Relaxed structures: Sc2Zr3Zn2

Films of Sc2Zr3Zn2 with (11-20) faces were cut to different thicknesses. Each has the bulk's composition, and bare surfaces. The in-plane lattice was held at the bulk's, and all atoms relaxed.

Sc2Zr3Zn2 (R3m), relaxed in PBEsol:
{"group": "R3m", "cell": {"a": 4.772, "c": 21.315}, "sites": [["Sc", "3a", 0, 0, 0.0004], ["Sc", "3a", 0, 0, 0.5747], ["Zn", "3a", 0, 0, 0.2938], ["Zn", "3a", 0, 0, 0.7053], ["Zr", "3a", 0, 0, 0.1618], ["Zr", "3a", 0, 0, 0.4257], ["Zr", "3a", 0, 0, 0.837]]}

The (11-20) surface of Sc2Zr3Zn2 (R3m), 4.8 Å film, relaxed in r2SCAN:
14
Lattice="7.7145 0.0054 0 -3.0201 7.7878 0 0 0 15.3862" pbc="T T F"
Zr 2.989 2.514 6.293
Zr 1.693 5.279 6.342
Sc -1.47 3.85 6.395
Zn 4.339 6.473 6.431
Zn 0.332 1.4 6.585
Sc -0.584 7.2 6.899
Zr 5.299 0.568 7.097
Zr 3.789 4.462 8.29
Sc 0.926 3.306 8.487
Zn -1.178 5.294 8.801
Zr 3.203 1.385 9.044
Zn 5.849 2.579 8.956
Sc -2.98 7.744 8.991
Zr 1.479 6.408 9.093

The (11-20) surface of Sc2Zr3Zn2 (R3m), 4.8 Å film, relaxed in PBEsol:
14
Lattice="7.6204 -0.0001 0 -2.9887 7.7068 0 0 0 15.3862" pbc="T T F"
Zr 2.952 2.514 6.327
Sc -1.459 3.802 6.421
Zr 1.66 5.2 6.383
Zn 4.288 6.372 6.436
Zn 0.331 1.404 6.601
Sc -0.587 7.14 6.868
Zr 5.24 0.551 7.074
Zr 3.746 4.404 8.312
Sc 0.908 3.287 8.518
Zn -1.164 5.257 8.785
Zr 3.155 1.347 9.004
Zn 5.782 2.519 8.95
Sc -2.954 7.655 8.966
Zr 1.458 6.367 9.059

The (11-20) surface of Sc2Zr3Zn2 (R3m), 7.2 Å film, relaxed in r2SCAN:
21
Lattice="7.7145 0.0054 0 -3.0201 7.7878 0 0 0 17.7723" pbc="T T F"
Zr 1.796 5.097 6.33
Zr 3.004 2.682 6.42
Sc -0.684 7.222 6.507
Sc 6.161 3.886 6.598
Zn 4.361 6.133 6.641
Zr 5.417 0.5 6.657
Zn 0.35 1.705 6.667
Sc 0.045 0.044 8.886
Zr 3.245 1.288 8.886
Zn 5.932 2.298 8.886
Sc 0.899 3.425 8.886
Zr 3.726 4.428 8.886
Zn -1.305 5.548 8.886
Zr 1.376 6.484 8.886
Zr 5.417 0.5 11.116
Zn 0.35 1.705 11.105
Zn 4.361 6.133 11.131
Sc 6.161 3.886 11.175
Sc -0.684 7.222 11.265
Zr 3.004 2.682 11.353
Zr 1.796 5.097 11.442

The (11-20) surface of Sc2Zr3Zn2 (R3m), 7.2 Å film, relaxed in PBEsol:
21
Lattice="7.6204 -0.0001 0 -2.9887 7.7068 0 0 0 17.7723" pbc="T T F"
Zr 1.728 5.05 6.379
Zr 3.03 2.646 6.474
Sc -0.675 7.14 6.531
Sc 6.093 3.836 6.592
Zn 4.292 6.055 6.649
Zr 5.355 0.503 6.69
Zn 0.383 1.684 6.676
Sc 0.015 0.042 8.886
Zr 3.174 1.244 8.886
Zn 5.799 2.311 8.886
Sc 0.864 3.376 8.886
Zr 3.67 4.393 8.886
Zn -1.284 5.475 8.886
Zr 1.361 6.427 8.886
Zr 5.355 0.503 11.082
Zn 0.383 1.684 11.097
Zn 4.292 6.055 11.123
Sc 6.093 3.836 11.18
Sc -0.675 7.14 11.241
Zr 3.03 2.646 11.299
Zr 1.728 5.05 11.394

The (11-20) surface of Sc2Zr3Zn2 (R3m), 9.5 Å film, relaxed in r2SCAN:
28
Lattice="7.7145 0.0054 0 -3.0201 7.7878 0 0 0 20.1585" pbc="T T F"
Zr 3.367 2.658 5.971
Zr 1.719 4.766 6.455
Sc -0.728 7.24 6.539
Zn 4.247 6.052 6.632
Zr 5.393 0.722 6.684
Zn 0.665 1.879 6.689
Sc -1.453 3.844 6.694
Zr 3.139 1.353 8.708
Zr 1.416 6.468 8.723
Sc 7.637 0.077 8.812
Zr 3.789 4.371 8.827
Zn -1.319 5.59 8.932
Sc 0.724 3.397 9.009
Zn 5.823 2.259 9.121
Zn 4.313 6.153 11.038
Sc -0.786 7.291 11.149
Zn 0.191 1.696 11.227
Zr 5.299 0.477 11.332
Sc 6.127 3.971 11.347
Zr 2.926 2.574 11.435
Zr 1.629 5.247 11.451
Zn 5.757 2.158 13.526
Zr 3.883 4.616 13.475
Zn -0.845 5.773 13.47
Sc -2.963 7.738 13.465
Sc 0.782 3.346 13.619
Zr 3.229 0.872 13.704
Zr 1.857 6.552 14.187

The (11-20) surface of Sc2Zr3Zn2 (R3m), 9.5 Å film, relaxed in PBEsol:
28
Lattice="7.6204 -0.0001 0 -2.9887 7.7068 0 0 0 20.1585" pbc="T T F"
Zr 3.286 2.648 6.06
Zr 1.646 4.77 6.524
Zn 4.19 6.011 6.624
Sc -0.689 7.147 6.578
Zr 5.341 0.695 6.737
Zn 0.63 1.827 6.703
Sc -1.445 3.789 6.7
Zr 3.092 1.337 8.724
Sc 7.559 0.062 8.819
Zr 3.744 4.314 8.787
Zr 1.421 6.432 8.787
Zn -1.282 5.506 8.932
Sc 0.721 3.355 9.021
Zn 5.749 2.217 9.147
Zn 4.255 6.07 11.011
Sc -0.773 7.209 11.138
Zn 0.213 1.653 11.226
Sc 6.064 3.916 11.339
Zr 5.238 0.46 11.372
Zr 2.916 2.579 11.372
Zr 1.598 5.191 11.435
Zr 3.846 4.549 13.421
Zn 5.684 2.158 13.534
Zn -0.864 5.68 13.456
Sc -2.94 7.643 13.458
Zr 3.141 0.916 13.634
Sc 0.806 3.294 13.581
Zr 1.791 6.502 14.098

The (11-20) surface of Sc2Zr3Zn2 (R3m), 11.9 Å film, relaxed in r2SCAN:
35
Lattice="7.7145 0.0054 0 -3.0201 7.7878 0 0 0 22.5447" pbc="T T F"
Zr 2.949 2.705 6.29
Zr 1.85 5.044 6.258
Sc -0.681 7.198 6.54
Sc 6.137 3.866 6.617
Zr 5.399 0.563 6.652
Zn 0.348 1.597 6.693
Zn 4.367 6.25 6.656
Zr 1.403 6.487 8.74
Zr 3.286 1.308 8.755
Sc 0.886 3.383 8.786
Zr 3.778 4.443 8.79
Zn -1.271 5.522 8.938
Sc 0.022 0.02 9.002
Zn 5.96 2.288 8.98
Zr 5.353 0.533 11.272
Zn 0.241 1.745 11.272
Zr 2.932 2.616 11.272
Sc 6.185 3.923 11.272
Zr 1.772 5.16 11.272
Zn 4.446 6.082 11.272
Sc -0.647 7.234 11.272
Sc 0.022 0.02 13.542
Zn 5.96 2.288 13.564
Zn -1.271 5.522 13.607
Zr 3.286 1.308 13.789
Sc 0.886 3.383 13.758
Zr 3.778 4.443 13.755
Zr 1.403 6.487 13.805
Zr 5.399 0.563 15.892
Zn 0.348 1.597 15.852
Sc 6.137 3.866 15.928
Zn 4.367 6.25 15.888
Sc -0.681 7.198 16.005
Zr 2.949 2.705 16.255
Zr 1.85 5.044 16.287

The (11-20) surface of Sc2Zr3Zn2 (R3m), 11.9 Å film, relaxed in PBEsol:
35
Lattice="7.6204 -0.0001 0 -2.9887 7.7068 0 0 0 22.5447" pbc="T T F"
Zr 2.97 2.658 6.378
Zr 1.753 5.03 6.351
Sc 6.065 3.809 6.643
Sc -0.67 7.125 6.584
Zr 5.331 0.542 6.698
Zn 0.37 1.596 6.72
Zn 4.292 6.15 6.662
Zr 3.225 1.293 8.803
Sc 0.861 3.347 8.825
Zr 3.722 4.399 8.809
Zr 1.392 6.435 8.803
Zn -1.252 5.449 8.947
Sc 0.011 0.013 9
Zn 5.862 2.274 8.997
Zr 5.318 0.527 11.272
Zn 0.284 1.712 11.272
Zr 2.946 2.587 11.272
Sc 6.104 3.871 11.272
Zr 1.736 5.099 11.272
Zn 4.379 6.019 11.272
Sc -0.656 7.148 11.272
Sc 0.011 0.013 13.545
Zn 5.862 2.274 13.548
Zn -1.252 5.449 13.598
Zr 3.225 1.293 13.742
Sc 0.861 3.347 13.72
Zr 3.722 4.399 13.736
Zr 1.392 6.435 13.741
Zr 5.331 0.542 15.847
Zn 0.37 1.596 15.825
Sc 6.065 3.809 15.901
Zn 4.292 6.15 15.883
Sc -0.67 7.125 15.961
Zr 2.97 2.658 16.167
Zr 1.753 5.03 16.194
